Crystal record: Tm2HfV2Sb6 (Pmmn)

The starting structure is that of Hf3V2Ga6 (Pmmn), with the Hf on one of its sites replaced by Tm, and Ga replaced by Sb.

Method
VASP relaxed the atoms and the lattice in PBE, with PBE PAW potentials (V_pv, Sb, Tm_3, Hf_pv), a 520 eV cutoff, Gaussian smearing of 0.1 eV and 5×3×3 k-points along the computed cell's own vectors. The spins are collinear and spin–orbit coupling is left out, so no moment has an orbital part. An atom's moment is the part within a sphere round it, so the atoms' moments needn't add up to the cell's. In a test, such moments on V to Ni lay typically 0.2 to 0.4 μB from measured ordered moments. In a test, a search of spin orders like the one below ended with antiparallel spins for three in four known antiferromagnets, and with parallel ones for seven in eight ferromagnets.

Computing times, on virtual CPUs of a shared Intel Xeon server
Method | k-points | Work | Runs | Total CPU time
PBE (VASP) | 5×3×3 | 1 cell of 22 atoms, relaxed | 7 | 5.4 h
A total includes any relaxation, mostly from another method's geometry, and further runs for band edges, spin states, other properties or references, whose cells and meshes can differ.

The atoms moved far, or the cell changed much in shape, as it relaxed. So its bonds may not be those of the starting structure. The 4f electrons of Tm are frozen in the core, as in Tm³⁺, so no computed moment includes theirs. By Hund's rules the free ion has 7 μB, from spin and orbit together, and a crystal's field can lower that. The PBE formation energy is against the pure elements, each relaxed by the same method, and has no fitted corrections. In a test on known compounds, such values lay typically 0.05 eV per atom from measured enthalpies, and over 0.18 in one case of ten. It doesn't show whether the crystal is stable against other compounds.

Results
Net spin moment of the 22-atom cell, without the 4f electrons of Tm: PBE gives 0.00 μB
Formation energy: PBE gives −0.483 eV/atom
Volume: PBE gives 23.25 Å³ per atom

In PBE the state given has antiparallel spins that cancel, and no gap or one of under 0.1 eV. Its spins started with sizes of 2.5 μB on V. The crystal was first relaxed from a start with parallel spins, and two other patterns of signs were then tried at that geometry. The lower lay 1 meV per atom of V below the first state, so it was relaxed in its turn and is the one given. The first had no atom with a moment of 0.1 μB or more, with a net moment of 0.00 μB for this cell. So small a difference leaves the true order open. The relaxation kept the symmetry of the atoms and their starting spins. Any distortions of under 0.02 Å were then averaged out.

Structure
The crystal is orthorhombic (Pmmn). Its 22-atom cell in fractional coordinates:
a, b, c = 5.795, 8.777, 10.056 Å; α, β, γ = 90°, 90°, 90°
V 0.25 0.25 0.5
V 0.25 0.75 0.5
V 0.75 0.25 0.5
V 0.75 0.75 0.5
Sb 0.5 0.174 0.2772
Sb 0.5 0.826 0.2772
Sb 0 0.326 0.7228
Sb 0 0.674 0.7228
Sb 0.5 0.5 0.6031
Sb 0 0 0.3969
Sb 0 0.5 0.3932
Sb 0.5 0 0.6068
Sb 0.2546 0.5 0.0258
Sb 0.7454 0.5 0.0258
Sb 0.2454 0 0.9742
Sb 0.7546 0 0.9742
Tm 0.5 0.7386 0.8246
Tm 0.5 0.2614 0.8246
Tm 0 0.7614 0.1754
Tm 0 0.2386 0.1754
Hf 0.5 0.5 0.3021
Hf 0 0 0.6979

Spin moments in μB, without the 4f electrons of Tm, in the same order of atoms:
PBE: 0.92 −0.92 −0.92 0.92 0.00 0.00 0.00 0.00 0.00 0.00 0.00 0.00 0.00 0.00 0.00 0.00 0.00 0.00 0.00 0.00 0.00 0.00